Relaxed structures: Mg5In6Al

Films of Mg5In6Al with (001) faces were cut to different thicknesses. Each has the bulk's composition, and bare surfaces. Indices refer to the conventional cell of the ordered crystal (Immm). On the tetragonal axes of the simpler crystal in which Mg and Al aren't told apart, (001) is of the type {110}. The in-plane lattice was held at the bulk's, and all atoms relaxed.

Mg5In6Al (Immm), relaxed in PBEsol:
{"group": "Immm", "cell": {"a": 4.54, "b": 8.638, "c": 13.604}, "sites": [["Al", "2d", 0, 0.5, 0], ["In", "4h", 0, 0.2506, 0.5], ["In", "8l", 0, 0.2507, 0.1664], ["Mg", "2a", 0, 0, 0], ["Mg", "4i", 0, 0, 0.3389], ["Mg", "4j", 0, 0.5, 0.3316]]}

Mg5In6Al (Immm), relaxed in r2SCAN+rVV10:
{"group": "Immm", "cell": {"a": 4.515, "b": 8.696, "c": 13.539}, "sites": [["Al", "2d", 0, 0.5, 0], ["In", "4h", 0, 0.2512, 0.5], ["In", "8l", 0, 0.2503, 0.1666], ["Mg", "2a", 0, 0, 0], ["Mg", "4i", 0, 0, 0.3399], ["Mg", "4j", 0, 0.5, 0.3314]]}

The (001) surface of Mg5In6Al (Immm), 6.8 Å film, relaxed in r2SCAN:
12
Lattice="4.5361 0 0 0 8.7254 0 0 0 17.5805" pbc="T T F"
In 2.268 2.129 6.471
Mg 0 4.363 6.546
In 2.268 6.597 6.471
Mg 0 0 6.613
Al 2.268 0 8.79
In 0 2.158 8.79
Mg 2.268 4.363 8.79
In 0 6.567 8.79
Mg 0 0 10.967
Mg 0 4.363 11.034
In 2.268 2.129 11.109
In 2.268 6.597 11.109

The (001) surface of Mg5In6Al (Immm), 6.8 Å film, relaxed in PBEsol:
12
Lattice="4.5377 0 0 0 8.6393 0 0 0 17.5805" pbc="T T F"
In 2.269 2.113 6.48
Mg 0 4.32 6.517
In 2.269 6.527 6.48
Mg 0 0 6.575
Al 2.269 0 8.79
In 0 2.124 8.79
Mg 2.269 4.32 8.79
In 0 6.515 8.79
Mg 0 0 11.006
In 2.269 2.113 11.101
Mg 0 4.32 11.063
In 2.269 6.527 11.101

The (001) surface of Mg5In6Al (Immm), 13.6 Å film, relaxed in r2SCAN:
24
Lattice="4.5361 0 0 0 8.7254 0 0 0 24.3816" pbc="T T F"
In 2.268 2.141 6.443
In 2.268 6.585 6.443
Mg 0 4.363 6.521
Mg 0 0 6.572
Al 2.268 0 8.769
In 0 2.18 8.75
Mg 2.268 4.363 8.774
In 0 6.546 8.75
Mg 0 0 10.942
In 2.268 2.192 11.067
Mg 0 4.363 11.065
In 2.268 6.533 11.067
Mg 2.268 0 13.317
In 0 2.171 13.314
In 0 6.555 13.314
Mg 2.268 4.363 13.44
Mg 0 0 15.608
In 2.268 2.183 15.631
Al 0 4.363 15.613
In 2.268 6.542 15.631
Mg 2.268 4.363 17.809
Mg 2.268 0 17.861
In 0 2.222 17.938
In 0 6.503 17.938

The (001) surface of Mg5In6Al (Immm), 13.6 Å film, relaxed in PBEsol:
24
Lattice="4.5377 0 0 0 8.6393 0 0 0 24.3816" pbc="T T F"
Mg 0 0 6.53
In 2.269 2.118 6.462
Mg 0 4.32 6.478
In 2.269 6.521 6.462
Al 2.269 0 8.785
In 0 2.151 8.752
Mg 2.269 4.32 8.767
In 0 6.488 8.752
Mg 0 0 10.965
In 2.269 2.166 11.062
Mg 0 4.32 11.064
In 2.269 6.473 11.062
Mg 2.269 0 13.317
In 0 2.154 13.32
In 0 6.486 13.32
Mg 2.269 4.32 13.416
Mg 0 0 15.615
In 2.269 2.168 15.63
Al 0 4.32 15.596
In 2.269 6.471 15.63
Mg 2.269 0 17.904
In 0 2.202 17.92
Mg 2.269 4.32 17.851
In 0 6.438 17.92

The (001) surface of Mg5In6Al (Immm), 20.4 Å film, relaxed in r2SCAN:
36
Lattice="4.5361 0 0 0 8.7254 0 0 0 31.1828" pbc="T T F"
In 2.268 2.153 6.484
Mg 0 4.363 6.549
In 2.268 6.573 6.484
Mg 0 0 6.629
Al 2.268 0 8.768
In 0 2.179 8.796
Mg 2.268 4.363 8.801
In 0 6.547 8.796
Mg 0 0 10.953
In 2.268 2.175 11.072
Mg 0 4.363 11.09
In 2.268 6.55 11.072
Mg 2.268 0 13.316
In 0 2.172 13.33
In 0 6.553 13.33
Mg 2.268 4.363 13.433
Mg 0 0 15.591
In 2.268 2.164 15.591
Al 0 4.363 15.591
In 2.268 6.562 15.591
Mg 2.268 4.363 17.749
Mg 2.268 0 17.867
In 0 2.172 17.853
In 0 6.553 17.853
In 2.268 2.175 20.111
Mg 0 4.363 20.093
In 2.268 6.55 20.111
Mg 0 0 20.229
Al 2.268 0 22.415
In 0 2.179 22.387
Mg 2.268 4.363 22.382
In 0 6.547 22.387
Mg 0 0 24.554
Mg 0 4.363 24.634
In 2.268 2.153 24.698
In 2.268 6.573 24.698

The (001) surface of Mg5In6Al (Immm), 20.4 Å film, relaxed in PBEsol:
36
Lattice="4.5377 0 0 0 8.6393 0 0 0 31.1828" pbc="T T F"
In 2.269 2.128 6.495
Mg 0 4.32 6.509
In 2.269 6.511 6.495
Mg 0 0 6.592
Al 2.269 0 8.783
In 0 2.154 8.798
Mg 2.269 4.32 8.796
In 0 6.485 8.798
Mg 0 0 10.978
In 2.269 2.151 11.067
Mg 0 4.32 11.087
In 2.269 6.488 11.067
Mg 2.269 0 13.316
In 0 2.158 13.334
In 0 6.481 13.334
Mg 2.269 4.32 13.417
Mg 0 0 15.591
In 2.269 2.146 15.591
Al 0 4.32 15.591
In 2.269 6.493 15.591
In 0 2.158 17.849
Mg 2.269 4.32 17.766
In 0 6.481 17.849
Mg 2.269 0 17.866
In 2.269 2.151 20.116
Mg 0 4.32 20.096
In 2.269 6.488 20.116
Mg 0 0 20.205
Al 2.269 0 22.4
In 0 2.154 22.385
Mg 2.269 4.32 22.387
In 0 6.485 22.385
Mg 0 0 24.59
In 2.269 2.128 24.688
Mg 0 4.32 24.674
In 2.269 6.511 24.688

The (001) surface of Mg5In6Al (Immm), 20.4 Å film, relaxed in r2SCAN+rVV10:
36
Lattice="4.5184 0 0 0 8.695 0 0 0 31.1828" pbc="T T F"
In 2.259 2.144 6.53
In 2.259 6.551 6.53
Mg 0 0 6.645
Mg 0 4.348 6.571
Al 2.259 0 8.801
In 0 2.168 8.828
Mg 2.259 4.348 8.83
In 0 6.527 8.828
Mg 0 0 10.983
In 2.259 2.169 11.095
Mg 0 4.348 11.11
In 2.259 6.526 11.095
Mg 2.259 0 13.329
In 0 2.166 13.341
In 0 6.529 13.341
Mg 2.259 4.348 13.44
Mg 0 0 15.591
In 2.259 2.158 15.591
Al 0 4.348 15.591
In 2.259 6.537 15.591
Mg 2.259 4.348 17.743
In 0 2.166 17.842
In 0 6.529 17.842
Mg 2.259 0 17.853
In 2.259 2.169 20.088
Mg 0 4.348 20.073
In 2.259 6.526 20.088
Mg 0 0 20.2
Al 2.259 0 22.381
In 0 2.168 22.355
Mg 2.259 4.348 22.353
In 0 6.527 22.355
Mg 0 0 24.538
Mg 0 4.348 24.612
In 2.259 2.144 24.653
In 2.259 6.551 24.653
